Relaxed structures: Ag2PbO2

The amount of Mg in Ag2PbO2 was varied, by putting it in place of one Ag atom (6-fold site) in cells of 20 and 10 atoms. In each cell the atoms and the lattice relaxed.

Mg substituting for Ag (6-fold site) in Ag2PbO2 (C2/c), 12.5% Mg, spin-polarized, relaxed in PBE (VASP):
20
Lattice="-0.2842 -4.5852 -4.5847 -0.2427 4.6072 -4.6092 8.8145 0.0405 -0.1542" pbc="T T T"
Pb 7.271 -1.014 -8.18
O 5.671 0.603 -8.236
O 0.195 0.472 -7.884
Mg 1.808 0.027 -6.934
Ag -0.32 2.266 -6.845
O 3.422 -0.419 -5.984
O 6.76 -0.509 -5.786
Pb 5.16 1.108 -5.842
Ag 4.17 -4.549 -4.677
Ag 6.337 -2.257 -4.707
Ag 8.504 0.035 -4.736
Ag 1.951 2.319 -4.642
O 1.441 0.538 -3.561
Pb 3.109 -1.013 -3.507
O 4.733 0.582 -3.454
Ag 6.479 0.036 -2.414
Ag 4.221 2.373 -2.438
O 8.225 -0.51 -1.374
Pb 1.034 1.044 -1.167
O 2.703 -0.507 -1.113

Mg substituting for Ag (6-fold site) in Ag2PbO2 (C2/c), 25% Mg, relaxed in PBE (VASP):
10
Lattice="-5.0142 0.4314 4.7907 5.0497 -4.9481 -0.7582 4.5741 4.4799 -0.3388" pbc="T T T"
Ag 4.812 -0.234 -0.548
Ag 2.525 -2.474 -0.379
O 2.691 -0.357 -0.124
Pb 3.49 3.523 0.72
O 0.529 0.744 1.174
Mg 2.305 -0.018 1.847
Ag -0.22 2.456 2.226
O 4.08 -0.781 2.52
Pb 1.12 -3.56 2.974
O 1.919 0.321 3.817
